Relaxed structures: TiCl3

Sheets with different numbers of (0001) layers were taken from layered TiCl3, stacked as in the bulk. Each sheet stands free in vacuum, and its atoms and in-plane lattice relaxed.

TiCl3 (R-3), spin-polarized, relaxed in PBE+D3(BJ) (GPAW):
{"group": "R-3", "cell": {"a": 5.94, "c": 17.449}, "sites": [["Cl", "18f", 0.0003, 0.3406, 0.9195], ["Ti", "6c", 0, 0, 0.3334]]}

TiCl3 (R-3), spin-polarized, relaxed in optB88-vdW (SIESTA):
{"group": "R-3", "cell": {"a": 6.005, "c": 17.365}, "sites": [["Cl", "18f", 0.0003, 0.3406, 0.919], ["Ti", "6c", 0, 0, 0.3334]]}

A sheet of TiCl3 (R-3), 1 layer, spin-polarized, relaxed in PBE+D3(BJ) (GPAW):
8
Lattice="5.95 0 0 -2.975 5.1528 0 0 0 15.8092" pbc="T T F"
Cl 2.037 0 6.49
Cl -1.018 1.764 6.49
Cl 1.957 3.389 6.49
Ti 2.975 1.718 7.905
Ti 0 3.435 7.905
Cl 3.913 0 9.32
Cl 1.018 1.764 9.32
Cl -1.957 3.389 9.32

A sheet of TiCl3 (R-3), 1 layer, spin-polarized, relaxed in optB88-vdW (SIESTA):
8
Lattice="6.0037 0 0 -3.0019 5.1994 0 0 0 15.8092" pbc="T T F"
Cl 2.053 0 6.494
Cl -1.026 1.778 6.494
Cl 1.976 3.422 6.494
Ti 3.002 1.733 7.905
Ti 0 3.466 7.905
Cl 3.951 0 9.315
Cl 1.026 1.778 9.315
Cl -1.976 3.422 9.315

A sheet of TiCl3 (R-3), 2 layers, spin-polarized, relaxed in PBE+D3(BJ) (GPAW):
16
Lattice="5.9426 0 0 -2.9713 5.1465 0 0 0 21.6499" pbc="T T F"
Cl 2.032 0 6.458
Cl -1.016 1.76 6.458
Cl 1.955 3.387 6.458
Ti 2.971 1.715 7.874
Ti 0 3.431 7.875
Cl 3.915 0.001 9.283
Cl 1.015 1.755 9.283
Cl 3.984 3.39 9.283
Cl -0.944 1.715 12.366
Cl 1.958 3.472 12.366
Cl -1.015 5.107 12.366
Ti 0 0 13.776
Ti 0 3.431 13.775
Cl 0.939 1.716 15.192
Cl -1.955 3.475 15.192
Cl 1.016 5.102 15.192

A sheet of TiCl3 (R-3), 2 layers, spin-polarized, relaxed in optB88-vdW (SIESTA):
16
Lattice="6.0036 0 0 -3.0018 5.1992 0 0 0 21.6499" pbc="T T F"
Cl 2.053 0 6.519
Cl -1.026 1.778 6.519
Cl 1.975 3.421 6.519
Ti 3.002 1.733 7.931
Ti 0 3.466 7.932
Cl 3.961 0.001 9.336
Cl 1.023 1.769 9.336
Cl 4.022 3.429 9.336
Cl -0.959 1.732 12.314
Cl 1.981 3.503 12.314
Cl -1.023 5.164 12.314
Ti 0 0 13.719
Ti 0 3.466 13.718
Cl 0.948 1.733 15.131
Cl -1.975 3.511 15.131
Cl 1.026 5.154 15.131
